Relaxed structures: RuO2

In RuO2, one Ru atom in 8 was replaced by Be, Sr or Lu. All runs used one cell of 24 atoms, in which the atoms and the lattice relaxed.

RuO2 (Pa-3), relaxed in OFR2 (VASP):
{"group": "Pa-3", "cell": {"a": 4.831}, "sites": [["O", "8c", 0.1486, 0.6486, 0.8514], ["Ru", "4a", 0, 0, 0]]}

RuO2 (Pa-3), relaxed in rev-vdW-DF2 (CP2K):
{"group": "Pa-3", "cell": {"a": 4.866}, "sites": [["O", "8c", 0.1486, 0.6486, 0.8514], ["Ru", "4a", 0, 0, 0]]}

Be substituting for Ru in RuO2 (Pa-3), 1 in 8, relaxed in r2SCAN (our DFT code):
24
Lattice="4.7889 -0.0489 4.8098 -0.0857 4.811 4.8467 -0.0322 -4.8553 4.891" pbc="T T T"
O 0.767 -0.842 1.906
Ru 2.346 -0.023 2.436
O 0.662 3.187 4.096
O 0.637 -1.748 4.227
O 1.635 0.683 4.154
Ru 2.377 -2.424 4.879
Ru 2.346 2.391 4.857
O 2.939 -0.843 5.671
O 1.602 -3.188 6.569
O 0.609 -0.741 6.599
O 1.592 1.64 6.552
Ru 2.363 -0.059 7.246
Ru 4.717 2.335 7.213
Ru 4.769 -2.471 7.285
O 3.066 -1.755 8.038
O 4.041 0.645 7.978
O 3.02 3.09 8.015
Be 0.277 -0.118 8.923
O 1.61 0.687 8.931
Ru 4.702 -0.066 9.714
O 2.976 -0.74 10.447
O 3.987 1.64 10.417
O 3.872 -3.07 10.528
O 3.983 0.63 12.889

Be substituting for Ru in RuO2 (Pa-3), 1 in 8, relaxed in PBEsol (our DFT code):
24
Lattice="4.7742 -0.0442 4.7929 -0.0758 4.7948 4.8246 -0.0264 -4.8338 4.8636" pbc="T T T"
O 0.763 -0.833 1.886
Ru 2.345 -0.02 2.426
O 1.635 0.679 4.136
O 0.667 3.168 4.082
O 0.639 -1.739 4.204
Ru 2.341 2.385 4.836
Ru 2.373 -2.413 4.858
O 2.941 -0.827 5.641
O 1.609 -3.168 6.539
O 1.595 1.64 6.524
O 0.614 -0.734 6.566
Ru 2.358 -0.051 7.218
Ru 4.708 2.333 7.187
Ru 4.755 -2.457 7.254
O 4.037 0.647 7.943
O 3.061 -1.742 7.998
O 3.022 3.083 7.976
Be 0.276 -0.113 8.905
O 1.616 0.693 8.899
Ru 4.697 -0.059 9.668
O 2.978 -0.73 10.394
O 3.986 1.642 10.368
O 3.877 -3.059 10.471
O 3.982 0.636 12.824

Be substituting for Ru in RuO2 (Pa-3), 1 in 8, relaxed in OFR2 (VASP):
24
Lattice="4.7859 -0.0438 4.805 -0.0758 4.8066 4.837 -0.0273 -4.8457 4.8761" pbc="T T T"
O 0.757 -0.828 1.886
Ru 2.35 -0.02 2.432
O 1.641 0.68 4.149
O 0.662 3.174 4.098
O 0.638 -1.746 4.215
Ru 2.346 2.391 4.849
Ru 2.378 -2.418 4.87
O 2.954 -0.82 5.646
O 1.602 1.647 6.544
O 1.615 -3.173 6.558
O 0.615 -0.735 6.584
Ru 2.364 -0.052 7.236
Ru 4.72 2.34 7.205
Ru 4.766 -2.463 7.272
O 3.064 -1.749 8.015
O 4.048 0.647 7.961
O 3.025 3.087 7.993
Be 0.272 -0.112 8.943
O 1.622 0.689 8.925
Ru 4.708 -0.059 9.693
O 2.984 -0.731 10.42
O 3.998 1.648 10.394
O 3.893 -3.071 10.491
O 3.993 0.635 12.859

Be substituting for Ru in RuO2 (Pa-3), 1 in 8, relaxed in r2SCAN+D3(BJ) (our DFT code):
24
Lattice="4.7783 -0.0482 4.7983 -0.083 4.8 4.8332 -0.0302 -4.8434 4.8766" pbc="T T T"
O 0.761 -0.836 1.893
Ru 2.341 -0.022 2.428
O 1.633 0.681 4.142
O 0.657 3.18 4.091
O 0.637 -1.744 4.212
Ru 2.341 2.385 4.844
Ru 2.375 -2.417 4.865
O 2.939 -0.836 5.653
O 1.591 1.638 6.535
O 1.604 -3.178 6.552
O 0.611 -0.738 6.58
Ru 2.358 -0.056 7.227
Ru 4.709 2.33 7.195
Ru 4.759 -2.465 7.265
O 3.059 -1.751 8.014
O 4.035 0.643 7.956
O 3.015 3.082 7.99
Be 0.272 -0.116 8.917
O 1.607 0.685 8.912
Ru 4.695 -0.066 9.687
O 2.974 -0.737 10.416
O 3.982 1.637 10.388
O 3.871 -3.066 10.496
O 3.978 0.627 12.856

Be substituting for Ru in RuO2 (Pa-3), 1 in 8, relaxed in HSE06 (our DFT code):
24
Lattice="4.7546 -0.0544 4.7767 -0.0954 4.7791 4.8179 -0.0354 -4.8277 4.8665" pbc="T T T"
O 0.769 -0.843 1.917
Ru 2.317 -0.029 2.426
Ru -0.018 -2.408 2.456
O 1.627 0.683 4.141
O 0.653 3.156 4.068
O 0.614 -1.741 4.205
Ru 2.333 2.368 4.837
Ru 2.349 -2.406 4.853
O 2.907 -0.841 5.633
O 1.573 -3.169 6.536
O 1.591 1.633 6.521
O 0.603 -0.728 6.565
Ru 2.344 -0.072 7.202
Ru 4.677 2.319 7.162
O 4.001 0.624 7.923
O 3.033 -1.763 7.978
O 2.977 3.065 7.971
Be 0.277 -0.128 8.832
O 1.599 0.679 8.873
Ru 4.656 -0.071 9.659
O 2.945 -0.753 10.381
O 3.951 1.627 10.361
O 3.839 -3.048 10.474
O 3.936 0.621 12.803

Sr substituting for Ru in RuO2 (Pa-3), 1 in 8, relaxed in r2SCAN (our DFT code):
{"group": "R-3", "cell": {"a": 7.08, "c": 16.751}, "sites": [["O", "6c", 0, 0, 0.1668], ["O", "6c", 0, 0, 0.3288], ["O", "18f", 0.0165, 0.7561, 0.4407], ["O", "18f", 0.0187, 0.6198, 0.6009], ["Ru", "3b", 0, 0, 0.5], ["Ru", "9d", 0, 0.5, 0.5], ["Ru", "9e", 0, 0.5, 0], ["Sr", "3a", 0, 0, 0]]}

Sr substituting for Ru in RuO2 (Pa-3), 1 in 8, relaxed in PBEsol (our DFT code):
{"group": "R-3", "cell": {"a": 7.034, "c": 16.735}, "sites": [["O", "6c", 0, 0, 0.1673], ["O", "6c", 0, 0, 0.3285], ["O", "18f", 0.0168, 0.7568, 0.4409], ["O", "18f", 0.02, 0.6205, 0.6009], ["Ru", "3b", 0, 0, 0.5], ["Ru", "9d", 0, 0.5, 0.5], ["Ru", "9e", 0, 0.5, 0], ["Sr", "3a", 0, 0, 0]]}

Sr substituting for Ru in RuO2 (Pa-3), 1 in 8, relaxed in OFR2 (VASP):
{"group": "R-3", "cell": {"a": 7.057, "c": 16.777}, "sites": [["O", "6c", 0, 0, 0.1675], ["O", "6c", 0, 0, 0.3283], ["O", "18f", 0.016, 0.7562, 0.4407], ["O", "18f", 0.0204, 0.6215, 0.6007], ["Ru", "3b", 0, 0, 0.5], ["Ru", "9d", 0, 0.5, 0.5], ["Ru", "9e", 0, 0.5, 0], ["Sr", "3a", 0, 0, 0]]}

Sr substituting for Ru in RuO2 (Pa-3), 1 in 8, relaxed in r2SCAN+D3(BJ) (our DFT code):
{"group": "R-3", "cell": {"a": 7.062, "c": 16.719}, "sites": [["O", "6c", 0, 0, 0.167], ["O", "6c", 0, 0, 0.3285], ["O", "18f", 0.0164, 0.7562, 0.4407], ["O", "18f", 0.0192, 0.6201, 0.6008], ["Ru", "3b", 0, 0, 0.5], ["Ru", "9d", 0, 0.5, 0.5], ["Ru", "9e", 0, 0.5, 0], ["Sr", "3a", 0, 0, 0]]}

Sr substituting for Ru in RuO2 (Pa-3), 1 in 8, relaxed in HSE06 (our DFT code):
{"group": "R-3", "cell": {"a": 7.041, "c": 16.617}, "sites": [["O", "6c", 0, 0, 0.1673], ["O", "6c", 0, 0, 0.3274], ["O", "18f", 0.017, 0.7575, 0.4399], ["O", "18f", 0.018, 0.6187, 0.6003], ["Ru", "3b", 0, 0, 0.5], ["Ru", "9d", 0, 0.5, 0.5], ["Ru", "9e", 0, 0.5, 0], ["Sr", "3a", 0, 0, 0]]}

Lu substituting for Ru in RuO2 (Pa-3), 1 in 8, relaxed in r2SCAN (our DFT code):
{"group": "R-3", "cell": {"a": 6.999, "c": 16.685}, "sites": [["Lu", "3a", 0, 0, 0], ["O", "6c", 0, 0, 0.1687], ["O", "6c", 0, 0, 0.3267], ["O", "18f", 0.0254, 0.7608, 0.4413], ["O", "18f", 0.0391, 0.7468, 0.9386], ["Ru", "3b", 0, 0, 0.5], ["Ru", "9d", 0, 0.5, 0.5], ["Ru", "9e", 0, 0.5, 0]]}

Lu substituting for Ru in RuO2 (Pa-3), 1 in 8, relaxed in PBEsol (our DFT code):
{"group": "R-3", "cell": {"a": 6.961, "c": 16.655}, "sites": [["Lu", "3a", 0, 0, 0], ["O", "6c", 0, 0, 0.1692], ["O", "6c", 0, 0, 0.3266], ["O", "18f", 0.0252, 0.7611, 0.4414], ["O", "18f", 0.039, 0.7468, 0.9384], ["Ru", "3b", 0, 0, 0.5], ["Ru", "9d", 0, 0.5, 0.5], ["Ru", "9e", 0, 0.5, 0]]}

Lu substituting for Ru in RuO2 (Pa-3), 1 in 8, relaxed in OFR2 (VASP):
{"group": "R-3", "cell": {"a": 6.98, "c": 16.694}, "sites": [["Lu", "3a", 0, 0, 0], ["O", "6c", 0, 0, 0.1695], ["O", "6c", 0, 0, 0.3263], ["O", "18f", 0.0246, 0.7608, 0.4413], ["O", "18f", 0.0377, 0.7467, 0.9384], ["Ru", "3b", 0, 0, 0.5], ["Ru", "9d", 0, 0.5, 0.5], ["Ru", "9e", 0, 0.5, 0]]}

Lu substituting for Ru in RuO2 (Pa-3), 1 in 8, relaxed in r2SCAN+D3(BJ) (our DFT code):
{"group": "R-3", "cell": {"a": 6.981, "c": 16.655}, "sites": [["Lu", "3a", 0, 0, 0], ["O", "6c", 0, 0, 0.169], ["O", "6c", 0, 0, 0.3265], ["O", "18f", 0.0252, 0.7608, 0.4413], ["O", "18f", 0.0387, 0.7468, 0.9386], ["Ru", "3b", 0, 0, 0.5], ["Ru", "9d", 0, 0.5, 0.5], ["Ru", "9e", 0, 0.5, 0]]}

Lu substituting for Ru in RuO2 (Pa-3), 1 in 8, relaxed in HSE06 (our DFT code):
{"group": "R-3", "cell": {"a": 6.959, "c": 16.582}, "sites": [["Lu", "3a", 0, 0, 0], ["O", "6c", 0, 0, 0.1694], ["O", "6c", 0, 0, 0.3261], ["O", "18f", 0.0241, 0.7605, 0.4409], ["O", "18f", 0.0381, 0.7448, 0.938], ["Ru", "3b", 0, 0, 0.5], ["Ru", "9d", 0, 0.5, 0.5], ["Ru", "9e", 0, 0.5, 0]]}

Lu substituting for Ru in RuO2 (Pa-3), 1 in 8, relaxed in rev-vdW-DF2 (CP2K):
{"group": "R-3", "cell": {"a": 7.028, "c": 16.809}, "sites": [["Lu", "3a", 0, 0, 0], ["O", "6c", 0, 0, 0.1694], ["O", "6c", 0, 0, 0.326], ["O", "18f", 0.0249, 0.7607, 0.4412], ["O", "18f", 0.037, 0.7471, 0.9385], ["Ru", "3b", 0, 0, 0.5], ["Ru", "9d", 0, 0.5, 0.5], ["Ru", "9e", 0, 0.5, 0]]}
